Relaxed structures: In3Se2S

Sheets with different numbers of (001) layers were taken from layered In3Se2S, stacked as in the bulk. Indices refer to the conventional cell of the ordered crystal (Cm). On the hexagonal axes of the simpler crystal in which S and Se aren't told apart, (001) is of the type {0001}. Each sheet stands free in vacuum, and its atoms and in-plane lattice relaxed.

In3Se2S (Cm), relaxed in r2SCAN+D3(BJ) (VASP):
{"group": "Cm", "cell": {"a": 20.628, "b": 3.973, "c": 8.655, "beta": 105.37}, "sites": [["In", "2a", 0.1313, 0.5, 0.6623], ["In", "2a", 0.167, 0.5, 0.996], ["In", "2a", 0.2955, 0, 0.6616], ["In", "2a", 0.3322, 0, 0.9959], ["In", "2a", 0.4604, 0.5, 0.6597], ["In", "2a", 0.499, 0.5, 0.9936], ["S", "2a", 0.2264, 0.5, 0.5263], ["S", "2a", 0.3904, 0, 0.5263], ["Se", "2a", 0.0568, 0, 0.5094], ["Se", "2a", 0.1275, 0, 0.1485], ["Se", "2a", 0.295, 0.5, 0.1526], ["Se", "2a", 0.4608, 0, 0.1485]]}

A sheet of In3Se2S (Cm), 1 layer, relaxed in r2SCAN+D3(BJ) (VASP):
12
Lattice="10.4802 -0.0015 0 -0.7505 3.8961 0 0 0 18.4168" pbc="T T F"
Se 0 0 6.489
S 6.708 1.292 6.671
S 3.023 2.603 6.665
In 2.277 0.439 7.777
In 8.95 1.724 7.782
In 5.242 3.03 7.805
In 2.254 0.434 10.568
In 8.978 1.729 10.571
In 5.245 3.031 10.594
Se 0.004 0.001 11.862
Se 6.743 1.299 11.893
Se 2.99 2.596 11.879

A sheet of In3Se2S (Cm), 2 layers, relaxed in r2SCAN+D3(BJ) (VASP):
24
Lattice="10.4894 -0.0015 0 -0.7511 3.8995 0 0 0 26.6402" pbc="T T F"
Se 9.735 3.897 6.419
S 6.713 1.293 6.598
S 3.026 2.605 6.595
In 2.277 0.439 7.7
In 8.955 1.725 7.711
In 5.249 3.033 7.732
In 2.25 0.433 10.489
In 8.979 1.73 10.501
In 5.257 3.035 10.521
Se -0.001 0 11.786
Se 6.746 1.299 11.824
Se 2.994 2.599 11.789
Se 2.25 0.433 14.813
S 8.968 1.728 14.963
S 5.275 3.038 14.958
In 4.537 0.874 16.075
In 0.714 2.16 16.09
In 7.499 3.467 16.091
In 4.51 0.869 18.865
In 0.744 2.165 18.876
In 7.501 3.467 18.881
Se 2.258 0.435 20.158
Se 8.993 1.732 20.186
Se 5.247 3.033 20.172
